Relaxed structures: Hf2IrAl3

In Hf2IrAl3, one Ir atom in 6 was replaced by Pd or Pt. All runs used one cell of 36 atoms, in which the atoms and the lattice relaxed.

Hf2IrAl3 (P63/mmc), relaxed in GAM (VASP):
{"group": "P6_3/mmc", "cell": {"a": 5.209, "c": 8.472}, "sites": [["Al", "6h", 0.1688, 0.3376, 0.75], ["Hf", "4f", "1/3", "2/3", 0.063], ["Ir", "2a", 0, 0, 0]]}

Pd substituting for Ir in Hf2IrAl3 (P63/mmc), 1 in 6, relaxed in r2SCAN (VASP):
{"group": "P-31m", "cell": {"a": 9.06, "c": 8.397}, "sites": [["Al", "6k", 0, 0.1688, 0.2503], ["Al", "12l", 0.1655, 0.4983, 0.2506], ["Hf", "6k", 0, 0.3326, 0.5652], ["Hf", "6k", 0, 0.3367, 0.9346], ["Ir", "1b", 0, 0, 0.5], ["Ir", "2c", "1/3", "2/3", 0], ["Ir", "2d", "1/3", "2/3", 0.5], ["Pd", "1a", 0, 0, 0]]}

Pd substituting for Ir in Hf2IrAl3 (P63/mmc), 1 in 6, relaxed in PBEsol (VASP):
{"group": "P-31m", "cell": {"a": 9.039, "c": 8.355}, "sites": [["Al", "6k", 0, 0.1689, 0.2499], ["Al", "12l", 0.1653, 0.4981, 0.2506], ["Hf", "6k", 0, 0.3324, 0.565], ["Hf", "6k", 0, 0.3369, 0.9352], ["Ir", "1b", 0, 0, 0.5], ["Ir", "2c", "1/3", "2/3", 0], ["Ir", "2d", "1/3", "2/3", 0.5], ["Pd", "1a", 0, 0, 0]]}

Pd substituting for Ir in Hf2IrAl3 (P63/mmc), 1 in 6, relaxed in GAM (VASP):
{"group": "P-31m", "cell": {"a": 9.041, "c": 8.467}, "sites": [["Al", "6k", 0, 0.1696, 0.2509], ["Al", "12l", 0.1648, 0.4977, 0.2504], ["Hf", "6k", 0, 0.333, 0.5637], ["Hf", "6k", 0, 0.3366, 0.9362], ["Ir", "1b", 0, 0, 0.5], ["Ir", "2c", "1/3", "2/3", 0], ["Ir", "2d", "1/3", "2/3", 0.5], ["Pd", "1a", 0, 0, 0]]}

Pt substituting for Ir in Hf2IrAl3 (P63/mmc), 1 in 6, relaxed in r2SCAN (VASP):
{"group": "P-31m", "cell": {"a": 9.053, "c": 8.401}, "sites": [["Al", "6k", 0, 0.1688, 0.2511], ["Al", "12l", 0.1654, 0.4984, 0.2503], ["Hf", "6k", 0, 0.333, 0.566], ["Hf", "6k", 0, 0.3358, 0.9345], ["Ir", "1b", 0, 0, 0.5], ["Ir", "2c", "1/3", "2/3", 0], ["Ir", "2d", "1/3", "2/3", 0.5], ["Pt", "1a", 0, 0, 0]]}

Pt substituting for Ir in Hf2IrAl3 (P63/mmc), 1 in 6, relaxed in PBEsol (VASP):
{"group": "P-31m", "cell": {"a": 9.031, "c": 8.362}, "sites": [["Al", "6k", 0, 0.1689, 0.2509], ["Al", "12l", 0.1652, 0.4982, 0.2503], ["Hf", "6k", 0, 0.3329, 0.5657], ["Hf", "6k", 0, 0.3359, 0.9351], ["Ir", "1b", 0, 0, 0.5], ["Ir", "2c", "1/3", "2/3", 0], ["Ir", "2d", "1/3", "2/3", 0.5], ["Pt", "1a", 0, 0, 0]]}

Pt substituting for Ir in Hf2IrAl3 (P63/mmc), 1 in 6, relaxed in GAM (VASP):
{"group": "P-31m", "cell": {"a": 9.032, "c": 8.472}, "sites": [["Al", "6k", 0, 0.1695, 0.2515], ["Al", "12l", 0.1647, 0.4977, 0.2502], ["Hf", "6k", 0, 0.3332, 0.5642], ["Hf", "6k", 0, 0.3356, 0.9362], ["Ir", "1b", 0, 0, 0.5], ["Ir", "2c", "1/3", "2/3", 0], ["Ir", "2d", "1/3", "2/3", 0.5], ["Pt", "1a", 0, 0, 0]]}
